CaLuSe2 (R-3m)

CaLuSe2 was modelled from CaYSe2 (R-3m) by replacing Y by Lu.

We optimised the atoms and lattice with plane-wave r2SCAN, keeping the symmetry. For comparison we relaxed it with PBEsol.

Computing times, on virtual CPUs of a shared AMD EPYC server
Method | k-points | One run
r2SCAN | 11×11×11 | 51 s on 1 CPU
PBEsol | 11×11×11 | 37 s on 1 CPU
r2SCAN+SOC | 11×11×11 | 83 s on 2 CPUs
HSE06 | 9×9×9 | 27 s on 8 CPUs
HSE12s+SOC | 9×9×9 | 2.1 min on 16 CPUs
One run is the wall time to compute the 4-atom cell from scratch, at fixed geometry with those k-points, plus any analysis of its bands, orbitals and charges, which differs between methods.

The plasma energy is the unscreened one, from the bands' slopes on the Fermi surface, which was sampled on a fine grid of its own, and not on the k-mesh. It is not the plasmon's energy, which is shifted by transitions between bands. Among metals that have been measured, Drude fits to optical data mostly come within 10% of such values for simple and noble metals. They are up to about 40% lower for transition metals and their compounds, and lower still for strongly correlated ones. The mean over directions is a root mean square. The resistivity is only the part that phonons cause in a perfect, ordered crystal, by the Boltzmann equation with harmonic phonons and no thermal expansion. In tests, half of 74 compounds measured 1.1 to 2 times r2SCAN's value, or 1.2 to 2.1 times PBEsol's, in part from their defects. A quarter measured more, carbides often several times as much, and a few about a third less than was computed. The mean over directions is the inverse of the mean conductivity, and is near a polycrystal's value.

Method | Formation energy (eV/atom) | Volume per atom (Å³) | Resistivity from phonons at 300 K (mean over directions), in μΩ cm | Drude plasma energy (mean over directions), in eV
r2SCAN | −2.047 | 23.71 | 24.6 | 4.66
PBEsol | −1.841 | 22.94 | 22.4 | 4.74

It has no band gap in r2SCAN, and the states at the Fermi level are mainly Lu d. It has none in HSE06 or HSE12s+SOC either.

At 0 K, r2SCAN finds no imaginary vibration in a supercell of 256 atoms.

The crystal is trigonal (R-3m). Its primitive cell in POSCAR format:
CaLuSe2
1.0
-4.0397 0 0
2.0199 -3.4985 0
2.0199 1.1662 6.7096
Ca Se Lu
1 2 1
Direct
0 0 0
0.4924 0.2462 0.7386
0.5076 0.7538 0.2614
0 0.5 0.5